Crystal record: CoNiZn8O10 (Cm)

The starting structure is that of CoZn4O5 (P3m1), with the Co on one of its sites replaced by Ni.

Method
VASP relaxed the atoms and the lattice in PBE+U, with PBE PAW potentials (O, Co, Ni_pv, Zn), a 520 eV cutoff, Gaussian smearing of 0.05 eV, U = 3.32 eV on Co d, U = 6.2 eV on Ni d and 8×8×1 k-points along the computed cell's own vectors. r2SCAN was run once at that geometry, with no U, from the same starting spins. The spins are collinear and spin–orbit coupling is left out, so no moment has an orbital part. An atom's moment is the part within a sphere round it, so the atoms' moments needn't add up to the cell's. In a test, such moments on V to Ni lay typically 0.2 to 0.4 μB from measured ordered moments. In a test, a search of spin orders like the one below ended with antiparallel spins for three in four known antiferromagnets, and with parallel ones for seven in eight ferromagnets.

Computing times, on virtual CPUs of a shared server
Method | k-points | Work | Runs | Total CPU time
PBE+U (VASP) | 8×8×1 | 1 cell of 20 atoms, relaxed | 18 | 17 h
r2SCAN (VASP) | 8×8×1 | 1 cell of 20 atoms, fixed geometry | 1 | 1.8 h
A total includes any relaxation, mostly from another method's geometry, and further runs for band edges, spin states, other properties or references, whose cells and meshes can differ.

The PBE+U formation energy is against the pure elements, each relaxed by the same method but with no U on Co or Ni. It includes the fitted corrections of Wang et al. (2021) that the Materials Project uses: −0.687 eV for each O, −1.638 eV for each Co and −2.541 eV for each Ni. In a test on known compounds, such values lay typically 0.05 eV per atom from measured enthalpies, and over 0.18 in one case of ten. It doesn't show whether the crystal is stable against other compounds.

Structure
The crystal is monoclinic (Cm). Its 20-atom cell in extended XYZ format, in Å:
20
Lattice="3.2766 0 0 -1.6383 2.8477 -0.0186 0 -0.1729 26.5064" pbc="T T T"
O 1.64 2.753 0.567
O 1.64 2.784 5.872
O 0.002 -0.028 11.201
O 0.002 0.014 16.512
O 1.64 2.57 21.785
O 0.002 1.813 3.224
O 0.002 1.848 8.533
O 0.002 1.886 13.844
O 0.002 1.936 19.163
O 0.002 1.612 24.443
Co 0.002 1.624 26.443
Ni 0.002 1.613 21.142
Zn 1.64 2.761 2.569
Zn -1.637 2.796 7.879
Zn 0.002 -0.013 13.208
Zn 0.002 0.024 18.519
Zn 1.64 2.559 23.788
Zn 0.002 1.827 5.231
Zn 0.002 1.863 10.54
Zn 0.002 1.905 15.851

Spin moments in μB, in the same order of atoms:
PBE+U: 0.13 0.00 0.00 0.00 −0.08 0.00 0.00 0.00 −0.03 0.04 2.70 −1.81 0.01 0.00 0.00 0.00 0.00 0.00 0.00 0.00
r2SCAN: 0.18 0.00 0.00 0.00 −0.16 0.00 0.00 0.00 −0.06 0.05 2.64 −1.69 0.00 0.00 0.00 0.00 0.00 0.00 0.00 0.00

Results
Net spin moment of the 20-atom cell: PBE+U gives 1.00 μB, r2SCAN gives 1.00 μB
Formation energy: PBE+U gives −1.652 eV/atom
Volume: PBE+U gives 12.37 Å³ per atom

In PBE+U the state given has antiparallel spins that don't cancel, and a gap at the computed k-points. Its spins started with sizes of 4 μB on Co and 3 μB on Ni. The crystal was first relaxed from a start with parallel spins, and one other pattern of signs was then tried at that geometry. That lay 2 meV per atom of Co or Ni below the first state, so it was relaxed in its turn and was taken further. The first had parallel spins, with a net moment of 5.03 μB for this cell. So small a difference leaves the true order open. While the symmetry was kept, the lowest of these states had partly filled d levels and no gap. So it was relaxed again with no symmetry, which lets the d orbitals fill otherwise. That lowered it by 40 meV per atom, and gave the structure and values here. The orders weren't compared again. Any distortions of under 0.02 Å were then averaged out. The crystal started in the space group P3m1 and ended in Cm. That change may belong to this one state at 0 K, and need not be seen in a sample.